Crystal record: CuAgIn5Sn (P4mm)

CuAgIn5Sn was modelled from Cu2In5Sn (Cmm2; itself made from In by substitution) by making a 1 + 1 superlattice of Cu and Ag (001) planes.

VASP relaxed the cell in r2SCAN, with PBE PAW potentials (Cu, Ag, In_d, Sn_d), a 500 eV cutoff, Gaussian smearing of 0.1 eV. A copy was also relaxed with PBEsol (GPAW), the machine-learned potential PET-MAD-S 1.6 and BLYP (VASP).

Computing times, on virtual CPUs of a shared Intel Xeon server
Method | k-points | One run
r2SCAN (VASP) | 11×11×2 | not given
r2SCAN (GPAW) | 11×11×2 | 3.1 min on 8 CPUs
PBEsol (GPAW) | 11×11×2 | 81 s on 8 CPUs
BLYP (VASP) | 11×11×2 | not given
revTPSS (VASP) | 11×11×2 | not given
PET-MAD-S 1.6 | n/a | under 1 s on 1 CPU
One run is the wall time to compute the 8-atom cell from scratch, at fixed geometry with those k-points, plus any analysis of its bands, orbitals and charges, which differs between methods.

A machine-learned potential finds that this structure, once disturbed, distorts and gains at least 5 meV per atom. The density of states is a broadened average over interpolated bands, and can be 20% or more from the value at the Fermi level itself. The k-mesh alone can make changes of about 3% in the density of states, so its trend here is hardly resolved.

Formation energy (eV/atom): r2SCAN gives 0.061, PBEsol gives 0.024, PET-MAD-S 1.6 gives 0.052, BLYP gives 0.073
Volume per atom (Å³): r2SCAN gives 22.74, PBEsol gives 21.94, PET-MAD-S 1.6 gives 22.43, BLYP gives 26.81
Density of states within 0.4 eV of E_F (states/eV per atom): r2SCAN gives 0.37, PBEsol gives 0.38, BLYP gives 0.47

It has no band gap in r2SCAN.

At 0 K, PET-MAD-S 1.6 finds a vibration that is very soft or unstable. In r2SCAN it is unstable against its elements.

The crystal is tetragonal, P4mm (No. 99), with a = 3.189 Å, c = 17.886 Å. Its sites are Ag 1b (1/2, 1/2, 0.1280); Cu 1b (1/2, 1/2, 0.6238); In 1a (0, 0, 0.2398), 1b (1/2, 1/2, 0.3843), 1a (0, 0, 0.5289), 1a (0, 0, 0.7189), 1b (1/2, 1/2, 0.8643); Sn 1a (0, 0, 0.0121).